Relaxed structures: TaPtSe4

In TaPtSe4, every Pt atom was replaced by Mo, Sn, Hf or Re. Each began in the structure of TaPtSe4, and the atoms and the lattice relaxed within its symmetry.

TaSnSe4 (P2/m), relaxed in rev-vdW-DF2 (VASP):
{"group": "P2/m", "cell": {"a": 5.999, "b": 3.658, "c": 6.832, "beta": 91.4}, "sites": [["Se", "2m", 0.2579, 0, 0.3508], ["Se", "2n", 0.2628, 0.5, 0.807], ["Sn", "1a", 0, 0, 0], ["Ta", "1f", 0, 0.5, 0.5]]}

TaHfSe4 (P2/m), relaxed in rev-vdW-DF2 (VASP):
{"group": "P2/m", "cell": {"a": 6.191, "b": 3.586, "c": 6.237, "beta": 90.06}, "sites": [["Hf", "1a", 0, 0, 0], ["Se", "2m", 0.262, 0, 0.3391], ["Se", "2n", 0.2644, 0.5, 0.8269], ["Ta", "1f", 0, 0.5, 0.5]]}

TaSnSe4 (P2/m), held on the lattice of TaPtSe4, relaxed in rev-vdW-DF2 (VASP):
{"group": "P2/m", "cell": {"a": 5.904, "b": 3.65, "c": 6.285, "beta": 90.38}, "sites": [["Se", "2m", 0.2696, 0, 0.6552], ["Se", "2n", 0.2754, 0.5, 0.1891], ["Sn", "1a", 0, 0, 0], ["Ta", "1f", 0, 0.5, 0.5]]}
